Relaxed structures: SnSiO4

In strained SnSiO4, one O atom in 16 (next to 1 Si) was replaced by N, F or Cl. All runs used one cell of 24 atoms, in which the atoms and the lattice normal to the strained plane relaxed.

N substituting for O (next to 1 Si) in SnSiO4 (Cmmm), under +0.8% of biaxial strain in the (001) plane ({001} on the underlying tetragonal axes), 1 in 16, spin-polarized, relaxed in PBEsol (VASP):
{"group": "Imm2", "cell": {"a": 6.487, "b": 11.813, "c": 6.329}, "sites": [["N", "2b", 0, 0.5, 0.2223], ["O", "2a", 0, 0, 0.218], ["O", "2a", 0, 0, 0.7807], ["O", "2b", 0, 0.5, 0.7782], ["O", "4d", 0, 0.2483, 0.2194], ["O", "4d", 0, 0.2501, 0.7805], ["O", "8e", 0.1758, 0.1245, 0.4994], ["O", "8e", 0.1769, 0.3737, 0.5005], ["Si", "2a", 0, 0, 0.4988], ["Si", "2b", 0, 0.5, 0.5053], ["Si", "4d", 0, 0.2489, 0.4989], ["Sn", "4d", 0, 0.125, 0.9994], ["Sn", "4d", 0, 0.3747, 0.0003]]}

F substituting for O (next to 1 Si) in SnSiO4 (Cmmm), under +0.8% of biaxial strain in the (001) plane ({001} on the underlying tetragonal axes), 1 in 16, relaxed in PBEsol (VASP):
{"group": "Imm2", "cell": {"a": 6.487, "b": 11.909, "c": 6.329}, "sites": [["F", "2b", 0, 0.5, 0.24], ["O", "2a", 0, 0, 0.2194], ["O", "2a", 0, 0, 0.7803], ["O", "2b", 0, 0.5, 0.7813], ["O", "4d", 0, 0.2463, 0.7754], ["O", "4d", 0, 0.2501, 0.2198], ["O", "8e", 0.1761, 0.376, 0.5012], ["O", "8e", 0.1765, 0.1237, 0.4986], ["Si", "2a", 0, 0, 0.4997], ["Si", "2b", 0, 0.5, 0.5166], ["Si", "4d", 0, 0.2494, 0.4976], ["Sn", "4d", 0, 0.1241, 0.001], ["Sn", "4d", 0, 0.3712, 0.9881]]}

Cl substituting for O (next to 1 Si) in SnSiO4 (Cmmm), under +0.8% of biaxial strain in the (001) plane ({001} on the underlying tetragonal axes), 1 in 16, relaxed in PBEsol (VASP):
24
Lattice="4.4192 4.5302 0.0154 4.6437 -4.5299 0.2419 4.3562 0.1501 -6.2366" pbc="T T T"
O 5.994 -1.407 -5.854
O 7.661 -3.058 -5.811
Si 6.144 2.513 -5.247
O 5.548 0.976 -5.008
O 7.817 -0.713 -4.485
O 9.824 1.106 -4.489
Si 6.712 -2.165 -4.365
Cl 7.904 3.422 -4.387
O 5.442 2.961 -3.754
O 7.601 -2.962 -2.988
Sn 8.928 0.096 -2.971
Sn 5.102 0.755 -2.99
O 5.961 -1.378 -2.892
O 7.335 1.305 -2.41
Si 6.795 -2.234 -1.558
O 5.605 -3.611 -1.449
O 8.173 -1.049 -1.41
O 3.401 -1.031 -1.31
O 5.404 1.324 -1.063
Si 6.991 2.097 -0.908
O 2.882 1.62 -0.251
O 5.862 -1.327 -0.097
Sn 4.568 4.323 -0.121
Sn 4.273 0.091 0.113
